Relaxed structures: Ta2O5

Biaxial strain was applied to Ta2O5 in the (100) plane. Positive strain is tensile. The atoms and the rest of the lattice relaxed, so that the only stress is the imposed one.

Ta2O5 (Pmmn), -0.75% biaxial strain in the (100) plane, relaxed in PBE (VASP):
{"group": "Pmmn", "origin": 2, "cell": {"a": 3.893, "b": 13.028, "c": 3.876}, "sites": [["O", "2a", 0.25, 0.25, 0.9999], ["O", "4e", 0.25, 0.1003, 0.4999], ["O", "4e", 0.25, 0.5659, 0], ["Ta", "4e", 0.25, 0.1035, 0.9996]]}

Ta2O5 (Pmmn), -1.5% biaxial strain in the (100) plane, relaxed in PBE (VASP):
{"group": "Cmmm", "cell": {"a": 3.913, "b": 12.929, "c": 3.847}, "sites": [["O", "2a", 0, 0, 0], ["O", "4i", 0, 0.3169, 0], ["O", "4j", 0, 0.1516, 0.5], ["Ta", "4i", 0, 0.1472, 0]]}

Ta2O5 (Pmmn), -2.25% biaxial strain in the (100) plane, relaxed in PBE (VASP):
{"group": "Cmmm", "cell": {"a": 3.933, "b": 12.831, "c": 3.818}, "sites": [["O", "2a", 0, 0, 0], ["O", "4i", 0, 0.3182, 0], ["O", "4j", 0, 0.1541, 0.5], ["Ta", "4i", 0, 0.1479, 0]]}

Ta2O5 (Pmmn), -2.25% biaxial strain in the (100) plane, other dimensions held, relaxed in PBE (VASP):
{"group": "Cmmm", "cell": {"a": 3.87, "b": 12.831, "c": 3.818}, "sites": [["O", "2a", 0, 0, 0], ["O", "4i", 0, 0.3173, 0], ["O", "4j", 0, 0.1529, 0.5], ["Ta", "4i", 0, 0.1472, 0]]}
